Relaxed structures: SrAg4AsSb

In SrAg4AsSb, one As atom in 4 was replaced by Si, Ge or Te. All runs used one cell of 28 atoms, in which the atoms and the lattice relaxed.

Si substituting for As in SrAg4AsSb (R3m), 1 in 4, relaxed in PBEsol (VASP):
{"group": "R3m", "cell": {"a": 9.172, "c": 24.576}, "sites": [["Ag", "3a", 0, 0, 0.1429], ["Ag", "3a", 0, 0, 0.4361], ["Ag", "3a", 0, 0, 0.562], ["Ag", "3a", 0, 0, 0.8595], ["Ag", "9b", 0.0038, 0.5019, 0.1467], ["Ag", "9b", 0.0117, 0.5058, 0.8573], ["Ag", "9b", 0.1668, 0.3337, 0.7715], ["Ag", "9b", 0.17, 0.34, 0.9038], ["As", "9b", 0.1676, 0.3353, 0.588], ["Sb", "3a", 0, 0, 0.7456], ["Sb", "9b", 0.1676, 0.3351, 0.0755], ["Si", "3a", 0, 0, 0.2473], ["Sr", "3a", 0, 0, 0.9948], ["Sr", "9b", 0.1674, 0.3348, 0.3278]]}

Ge substituting for As in SrAg4AsSb (R3m), 1 in 4, relaxed in PBEsol (VASP):
{"group": "R3m", "cell": {"a": 9.191, "c": 24.523}, "sites": [["Ag", "3a", 0, 0, 0.1433], ["Ag", "3a", 0, 0, 0.4327], ["Ag", "3a", 0, 0, 0.561], ["Ag", "3a", 0, 0, 0.8578], ["Ag", "9b", 0.001, 0.5005, 0.4396], ["Ag", "9b", 0.0076, 0.5038, 0.1463], ["Ag", "9b", 0.0119, 0.5059, 0.8578], ["Ag", "9b", 0.1669, 0.3338, 0.9027], ["As", "9b", 0.1671, 0.3342, 0.5877], ["Ge", "3a", 0, 0, 0.252], ["Sb", "3a", 0, 0, 0.7446], ["Sb", "9b", 0.1667, 0.3334, 0.0758], ["Sr", "3a", 0, 0, 0.9945], ["Sr", "9b", 0.1682, 0.3363, 0.3282]]}

Te substituting for As in SrAg4AsSb (R3m), 1 in 4, relaxed in PBEsol (VASP):
{"group": "R3m", "cell": {"a": 9.246, "c": 24.563}, "sites": [["Ag", "3a", 0, 0, 0.1393], ["Ag", "3a", 0, 0, 0.4373], ["Ag", "3a", 0, 0, 0.5662], ["Ag", "3a", 0, 0, 0.8522], ["Ag", "9b", 0.0026, 0.5013, 0.1484], ["Ag", "9b", 0.0034, 0.5017, 0.4378], ["Ag", "9b", 0.017, 0.5085, 0.5649], ["Ag", "9b", 0.1669, 0.3339, 0.1893], ["As", "9b", 0.0033, 0.5016, 0.257], ["Sb", "3a", 0, 0, 0.7417], ["Sb", "9b", 0.0003, 0.5002, 0.7428], ["Sr", "3a", 0, 0, 0.995], ["Sr", "9b", 0.1709, 0.3417, 0.3307], ["Te", "3a", 0, 0, 0.2558]]}
